Cu2BaNb2O7 (I4/mmm)

Cu2BaNb2O7 was derived from Li2SrNb2O7 (I4/mmm) by replacing Sr by Ba, then replacing Li by Cu.

The geometry is from r2SCAN (VASP, 520 eV cutoff) under symmetry constraints. Values from the machine-learned potential MACE-MPA-0 follow a separate relaxation.

Computing times, on virtual CPUs of a shared AMD EPYC server
Method | k-points | One run
r2SCAN (VASP) | 8×8×8 | 3.5 min on 12 CPUs
TPSS (VASP) | 8×8×8 | 10 min on 4 CPUs
TASK (VASP) | 8×8×8 | 6 min on 4 CPUs
MACE-MPA-0 | n/a | under 1 s on 1 CPU
One run is the wall time to compute the 12-atom cell from scratch, at fixed geometry with those k-points, plus any analysis of its bands, orbitals and charges, which differs between methods.

A machine-learned potential finds that this structure, once disturbed, distorts and gains at least 66 meV per atom. The density of states is a broadened average over interpolated bands, and can be 20% or more from the value at the Fermi level itself.

Tetragonal, I4/mmm (No. 139), with a = 3.972 Å, c = 19.572 Å
Cu 4d (0, 1/2, 1/4)
O 8g (0, 1/2, 0.1012), 4e (0, 0, 0.2917), 2b (0, 0, 1/2)
Ba 2a (0, 0, 0)
Nb 4e (0, 0, 0.3904)

Formation energy (eV/atom): r2SCAN gives −2.356, MACE-MPA-0 gives −2.191
Volume per atom (Å³): r2SCAN gives 12.87, MACE-MPA-0 gives 13.33
Density of states within 0.4 eV of E_F (states/eV per atom): r2SCAN gives 0.59

It has no band gap in r2SCAN, and the states at the Fermi level are mainly Cu d.

At 0 K, MACE-MPA-0 finds it unstable, with imaginary vibration at the zone centre (down to 117i cm⁻¹).